Crystal record: Au2GaAlO4 (P-3m1)

Au2GaAlO4 was derived from Cu2GaAlO4 (P-3m1; itself made from CuGaO2 by substitution) by replacing Cu by In, then replacing In by Au.

PBE: plane-wave DFT (VASP), gave the structure
SevenNet-l3i5: machine-learned potential, relaxed for itself
r2SCAN: meta-GGA DFT (VASP), at the PBE geometry

Computing times, on virtual CPUs of a shared server
Method | k-points | One run
PBE (VASP) | 14×14×3 | 3.3 min on 1 CPU
r2SCAN (VASP) | 14×14×3 | 7 min on 2 CPUs
SevenNet-l3i5 | n/a | 1 s on 1 CPU
One run is the wall time to compute the 8-atom cell from scratch, at fixed geometry with those k-points, plus any analysis of its bands, orbitals and charges, which differs between methods.

The crystal is trigonal, P-3m1 (No. 164), with a = 2.990 Å, c = 12.390 Å. Its sites are O 2d (1/3, 2/3, 0.4247), 2d (1/3, 2/3, 0.0826); Al 1b (0, 0, 1/2); Au 2d (1/3, 2/3, 0.2534); Ga 1a (0, 0, 0). Al has 6 O at 1.96 Å; Ga has 6 O at 2.01 Å.

Band gap (eV): PBE gives 0.15, r2SCAN gives 0.47
Formation energy (eV/atom): PBE gives −1.517, SevenNet-l3i5 gives −1.527
Volume per atom (Å³): PBE gives 11.99, SevenNet-l3i5 gives 12.04
Bulk modulus (GPa): SevenNet-l3i5 gives 168

At 0 K, SevenNet-l3i5 finds no imaginary vibration in a supercell of 32 atoms.